Relaxed structures: Mg6AuGa

Films of Mg6AuGa with (100) faces were cut to different thicknesses. Each has the bulk's composition, and bare surfaces. Indices refer to the conventional cell of the ordered crystal (I4/mmm). On the tetragonal axes of the simpler crystal in which Ga and Au aren't told apart, (100) is of the type {110}. The in-plane lattice was held at the bulk's, and all atoms relaxed.

Mg6AuGa (I4/mmm), relaxed in PBEsol:
{"group": "I4/mmm", "cell": {"a": 4.905, "c": 13.224}, "sites": [["Au", "2a", 0, 0, 0], ["Ga", "2b", 0, 0, 0.5], ["Mg", "4e", 0, 0, 0.2467], ["Mg", "8g", 0, 0.5, 0.1121]]}

Mg6AuGa (I4/mmm), relaxed in r2SCAN+D3(BJ):
{"group": "I4/mmm", "cell": {"a": 4.864, "c": 13.163}, "sites": [["Au", "2a", 0, 0, 0], ["Ga", "2b", 0, 0, 0.5], ["Mg", "4e", 0, 0, 0.2467], ["Mg", "8g", 0, 0.5, 0.1127]]}

The (100) surface of Mg6AuGa (I4/mmm), 4.9 Å film, relaxed in r2SCAN:
16
Lattice="13.3622 0 0 0 4.8932 0 0 0 15.4526" pbc="T T F"
Ga 0 2.447 6.252
Mg 3.446 2.447 6.449
Mg 9.917 2.447 6.449
Mg 1.508 0 6.508
Mg 11.854 0 6.508
Mg 5.225 0 6.58
Mg 8.138 0 6.58
Au 6.681 2.447 6.608
Au 0 0 8.844
Mg 1.456 2.447 8.872
Mg 5.173 2.447 8.945
Mg 8.189 2.447 8.945
Mg 11.906 2.447 8.872
Mg 3.236 0 9.004
Mg 10.127 0 9.004
Ga 6.681 0 9.2

The (100) surface of Mg6AuGa (I4/mmm), 4.9 Å film, relaxed in PBEsol:
16
Lattice="13.2244 0 0 0 4.9052 0 0 0 15.4526" pbc="T T F"
Ga 0 2.453 6.241
Mg 3.442 2.453 6.393
Mg 9.783 2.453 6.393
Mg 1.527 0 6.478
Mg 11.697 0 6.478
Mg 5.16 0 6.609
Mg 8.064 0 6.609
Au 6.612 2.453 6.655
Au 0 0 8.798
Mg 1.452 2.453 8.844
Mg 11.772 2.453 8.844
Mg 5.085 2.453 8.974
Mg 8.139 2.453 8.974
Mg 3.17 0 9.059
Mg 10.054 0 9.059
Ga 6.612 0 9.212

The (100) surface of Mg6AuGa (I4/mmm), 4.9 Å film, relaxed in r2SCAN+D3(BJ):
16
Lattice="13.1626 0 0 0 4.8636 0 0 0 15.4526" pbc="T T F"
Ga 0 2.432 6.272
Mg 3.386 2.432 6.415
Mg 9.777 2.432 6.415
Mg 1.5 0 6.516
Mg 11.662 0 6.516
Mg 5.128 0 6.57
Mg 8.035 0 6.57
Au 6.581 2.432 6.598
Au 0 0 8.855
Mg 1.454 2.432 8.883
Mg 5.081 2.432 8.936
Mg 8.082 2.432 8.936
Mg 11.709 2.432 8.883
Mg 3.196 0 9.037
Mg 9.967 0 9.037
Ga 6.581 0 9.18

The (100) surface of Mg6AuGa (I4/mmm), 7.4 Å film, relaxed in r2SCAN:
24
Lattice="13.3622 0 0 0 4.8932 0 0 0 17.9052" pbc="T T F"
Ga 0 2.447 6.197
Mg 5.217 0 6.446
Mg 8.145 0 6.446
Mg 1.479 0 6.532
Mg 11.883 0 6.532
Mg 3.403 2.447 6.481
Mg 9.959 2.447 6.481
Au 6.681 2.447 6.631
Au 0 0 8.953
Mg 3.305 0 8.953
Ga 6.681 0 8.953
Mg 10.058 0 8.953
Mg 1.46 2.447 8.953
Mg 5.17 2.447 8.953
Mg 8.193 2.447 8.953
Mg 11.902 2.447 8.953
Au 6.681 2.447 11.274
Mg 1.479 0 11.373
Mg 11.883 0 11.373
Mg 3.403 2.447 11.424
Mg 9.959 2.447 11.424
Mg 5.217 0 11.459
Mg 8.145 0 11.459
Ga 0 2.447 11.708

The (100) surface of Mg6AuGa (I4/mmm), 7.4 Å film, relaxed in PBEsol:
24
Lattice="13.2244 0 0 0 4.9052 0 0 0 17.9052" pbc="T T F"
Ga 0 2.453 6.239
Mg 5.156 0 6.424
Mg 8.069 0 6.424
Mg 1.479 0 6.523
Mg 11.745 0 6.523
Mg 3.377 2.453 6.458
Mg 9.847 2.453 6.458
Au 6.612 2.453 6.639
Au 0 0 8.953
Mg 3.27 0 8.953
Ga 6.612 0 8.953
Mg 9.954 0 8.953
Mg 1.455 2.453 8.953
Mg 5.1 2.453 8.953
Mg 8.124 2.453 8.953
Mg 11.769 2.453 8.953
Au 6.612 2.453 11.266
Mg 1.479 0 11.383
Mg 11.745 0 11.383
Mg 3.377 2.453 11.448
Mg 9.847 2.453 11.448
Mg 5.156 0 11.481
Mg 8.069 0 11.481
Ga 0 2.453 11.666

The (100) surface of Mg6AuGa (I4/mmm), 7.4 Å film, relaxed in r2SCAN+D3(BJ):
24
Lattice="13.1626 0 0 0 4.8636 0 0 0 17.9052" pbc="T T F"
Ga 0 2.432 6.207
Mg 5.124 0 6.443
Mg 8.038 0 6.443
Mg 1.469 0 6.53
Mg 11.694 0 6.53
Mg 3.351 2.432 6.467
Mg 9.811 2.432 6.467
Au 6.581 2.432 6.629
Au 0 0 8.953
Mg 3.251 0 8.953
Ga 6.581 0 8.953
Mg 9.912 0 8.953
Mg 1.451 2.432 8.953
Mg 5.077 2.432 8.953
Mg 8.086 2.432 8.953
Mg 11.712 2.432 8.953
Au 6.581 2.432 11.277
Mg 1.469 0 11.375
Mg 11.694 0 11.375
Mg 3.351 2.432 11.439
Mg 9.811 2.432 11.439
Mg 5.124 0 11.462
Mg 8.038 0 11.462
Ga 0 2.432 11.699

The (100) surface of Mg6AuGa (I4/mmm), 9.8 Å film, relaxed in r2SCAN:
32
Lattice="13.3622 0 0 0 4.8932 0 0 0 20.3577" pbc="T T F"
Ga 0 2.447 6.237
Mg 1.496 0 6.541
Mg 5.228 0 6.461
Mg 8.134 0 6.461
Mg 11.866 0 6.541
Mg 3.453 2.447 6.495
Mg 9.91 2.447 6.495
Au 6.681 2.447 6.68
Mg 3.335 0 8.934
Ga 6.681 0 8.948
Mg 10.027 0 8.934
Mg 1.484 2.447 8.897
Mg 11.878 2.447 8.897
Au 0 0 8.977
Mg 5.178 2.447 9.003
Mg 8.184 2.447 9.003
Mg 1.503 0 11.355
Mg 11.859 0 11.355
Ga 0 2.447 11.41
Mg 3.346 2.447 11.424
Au 6.681 2.447 11.381
Mg 10.016 2.447 11.424
Mg 5.197 0 11.461
Mg 8.165 0 11.461
Au 0 0 13.678
Mg 5.185 2.447 13.817
Mg 8.177 2.447 13.817
Mg 3.228 0 13.863
Mg 10.134 0 13.863
Mg 1.453 2.447 13.896
Mg 11.909 2.447 13.896
Ga 6.681 0 14.121

The (100) surface of Mg6AuGa (I4/mmm), 9.8 Å film, relaxed in PBEsol:
32
Lattice="13.2244 0 0 0 4.9052 0 0 0 20.3577" pbc="T T F"
Ga 0 2.453 6.276
Mg 5.165 0 6.423
Mg 8.06 0 6.423
Mg 1.5 0 6.515
Mg 11.724 0 6.515
Mg 3.433 2.453 6.48
Mg 9.792 2.453 6.48
Au 6.612 2.453 6.699
Au 0 0 8.946
Mg 3.305 0 8.918
Ga 6.612 0 8.917
Mg 9.92 0 8.918
Mg 1.475 2.453 8.903
Mg 11.75 2.453 8.903
Mg 5.118 2.453 9.024
Mg 8.107 2.453 9.024
Mg 1.495 0 11.334
Mg 11.73 0 11.334
Ga 0 2.453 11.441
Mg 3.307 2.453 11.44
Au 6.612 2.453 11.412
Mg 9.917 2.453 11.44
Mg 5.138 0 11.454
Mg 8.087 0 11.454
Au 0 0 13.659
Mg 5.112 2.453 13.843
Mg 8.112 2.453 13.843
Mg 3.179 0 13.878
Mg 10.045 0 13.878
Mg 1.447 2.453 13.934
Mg 11.777 2.453 13.934
Ga 6.612 0 14.082

The (100) surface of Mg6AuGa (I4/mmm), 9.8 Å film, relaxed in r2SCAN+D3(BJ):
32
Lattice="13.1626 0 0 0 4.8636 0 0 0 20.3577" pbc="T T F"
Ga 0 2.432 6.253
Mg 1.483 0 6.541
Mg 5.135 0 6.451
Mg 8.028 0 6.451
Mg 11.68 0 6.541
Mg 3.393 2.432 6.485
Mg 9.769 2.432 6.485
Au 6.581 2.432 6.681
Mg 3.281 0 8.936
Ga 6.581 0 8.935
Mg 9.882 0 8.936
Mg 1.473 2.432 8.912
Mg 11.689 2.432 8.912
Au 0 0 8.984
Mg 5.086 2.432 9.002
Mg 8.076 2.432 9.002
Mg 1.495 0 11.356
Mg 5.108 0 11.446
Mg 8.055 0 11.446
Mg 11.667 0 11.356
Ga 0 2.432 11.423
Mg 3.3 2.432 11.422
Au 6.581 2.432 11.374
Mg 9.862 2.432 11.422
Au 0 0 13.677
Mg 5.098 2.432 13.816
Mg 8.064 2.432 13.816
Mg 3.188 0 13.873
Mg 9.975 0 13.873
Mg 1.447 2.432 13.907
Mg 11.716 2.432 13.907
Ga 6.581 0 14.105

The (100) surface of Mg6AuGa (I4/mmm), 12.3 Å film, relaxed in r2SCAN:
40
Lattice="13.3622 0 0 0 4.8932 0 0 0 22.8103" pbc="T T F"
Ga 0 2.447 6.193
Mg 5.216 0 6.44
Mg 8.147 0 6.44
Mg 1.472 0 6.535
Mg 11.89 0 6.535
Mg 3.418 2.447 6.472
Mg 9.944 2.447 6.472
Au 6.681 2.447 6.658
Mg 3.304 0 8.931
Ga 6.681 0 8.922
Mg 10.058 0 8.931
Mg 1.475 2.447 8.897
Mg 11.887 2.447 8.897
Au 0 0 9.025
Mg 5.174 2.447 8.986
Mg 8.188 2.447 8.986
Mg 1.509 0 11.405
Mg 5.187 0 11.405
Mg 8.175 0 11.405
Mg 11.853 0 11.405
Ga 0 2.447 11.405
Mg 3.34 2.447 11.405
Au 6.681 2.447 11.405
Mg 10.022 2.447 11.405
Au 0 0 13.785
Mg 5.174 2.447 13.824
Mg 8.188 2.447 13.824
Mg 3.304 0 13.879
Ga 6.681 0 13.889
Mg 10.058 0 13.879
Mg 1.475 2.447 13.913
Mg 11.887 2.447 13.913
Au 6.681 2.447 16.152
Mg 1.472 0 16.275
Mg 11.89 0 16.275
Mg 3.418 2.447 16.338
Mg 9.944 2.447 16.338
Mg 5.216 0 16.371
Mg 8.147 0 16.371
Ga 0 2.447 16.617

The (100) surface of Mg6AuGa (I4/mmm), 12.3 Å film, relaxed in PBEsol:
40
Lattice="13.2244 0 0 0 4.9052 0 0 0 22.8103" pbc="T T F"
Ga 0 2.453 6.211
Mg 5.154 0 6.418
Mg 8.07 0 6.418
Mg 1.475 0 6.522
Mg 11.749 0 6.522
Mg 3.398 2.453 6.454
Mg 9.827 2.453 6.454
Au 6.612 2.453 6.674
Mg 3.268 0 8.931
Ga 6.612 0 8.912
Mg 9.957 0 8.931
Mg 1.467 2.453 8.887
Mg 11.757 2.453 8.887
Au 0 0 9.015
Mg 5.11 2.453 8.995
Mg 8.114 2.453 8.995
Mg 1.498 0 11.405
Mg 5.127 0 11.405
Mg 8.097 0 11.405
Mg 11.726 0 11.405
Ga 0 2.453 11.405
Mg 3.299 2.453 11.405
Au 6.612 2.453 11.405
Mg 9.925 2.453 11.405
Au 0 0 13.795
Mg 5.11 2.453 13.815
Mg 8.114 2.453 13.815
Mg 3.268 0 13.879
Ga 6.612 0 13.898
Mg 9.957 0 13.879
Mg 1.467 2.453 13.923
Mg 11.757 2.453 13.923
Au 6.612 2.453 16.136
Mg 1.475 0 16.288
Mg 11.749 0 16.288
Mg 5.154 0 16.392
Mg 8.07 0 16.392
Mg 3.398 2.453 16.357
Mg 9.827 2.453 16.357
Ga 0 2.453 16.599

The (100) surface of Mg6AuGa (I4/mmm), 12.3 Å film, relaxed in r2SCAN+D3(BJ):
40
Lattice="13.1626 0 0 0 4.8636 0 0 0 22.8103" pbc="T T F"
Ga 0 2.432 6.211
Mg 5.121 0 6.45
Mg 8.042 0 6.45
Mg 1.463 0 6.546
Mg 11.7 0 6.546
Mg 3.362 2.432 6.469
Mg 9.801 2.432 6.469
Au 6.581 2.432 6.672
Mg 3.252 0 8.945
Ga 6.581 0 8.927
Mg 9.91 0 8.945
Mg 1.467 2.432 8.912
Mg 11.695 2.432 8.912
Au 0 0 9.039
Mg 5.081 2.432 8.994
Mg 8.081 2.432 8.994
Mg 1.501 0 11.405
Mg 5.098 0 11.405
Mg 8.065 0 11.405
Mg 11.661 0 11.405
Ga 0 2.432 11.405
Mg 3.295 2.432 11.405
Au 6.581 2.432 11.405
Mg 9.868 2.432 11.405
Au 0 0 13.772
Mg 5.081 2.432 13.816
Mg 8.081 2.432 13.816
Mg 3.252 0 13.865
Ga 6.581 0 13.883
Mg 9.91 0 13.865
Mg 1.467 2.432 13.899
Mg 11.695 2.432 13.899
Au 6.581 2.432 16.139
Mg 1.463 0 16.264
Mg 11.7 0 16.264
Mg 3.362 2.432 16.341
Mg 9.801 2.432 16.341
Mg 5.121 0 16.361
Mg 8.042 0 16.361
Ga 0 2.432 16.599
